Relaxed structures: PbI2

Biaxial strain was applied to a sheet of PbI2 in its plane. Positive strain is tensile. Only the atoms relaxed in the strained cells.

A sheet of PbI2, -1% biaxial strain in its plane, relaxed in PBEsol (VASP):
3
Lattice="4.4936 0 0 -2.2468 3.8916 0 0 0 16.781" pbc="T T F"
I 0 0 6.503
Pb 0 2.594 8.39
I 2.247 1.297 10.278

A sheet of PbI2, +1% biaxial strain in its plane, relaxed in PBEsol (VASP):
3
Lattice="4.5844 0 0 -2.2922 3.9702 0 0 0 16.781" pbc="T T F"
I 0 0 6.555
Pb 0 2.647 8.39
I 2.292 1.323 10.226

A sheet of PbI2, +2% biaxial strain in its plane, relaxed in PBEsol (VASP):
3
Lattice="4.6298 0 0 -2.3149 4.0095 0 0 0 16.781" pbc="T T F"
I 0 0 6.582
Pb 0 2.673 8.39
I 2.315 1.336 10.199
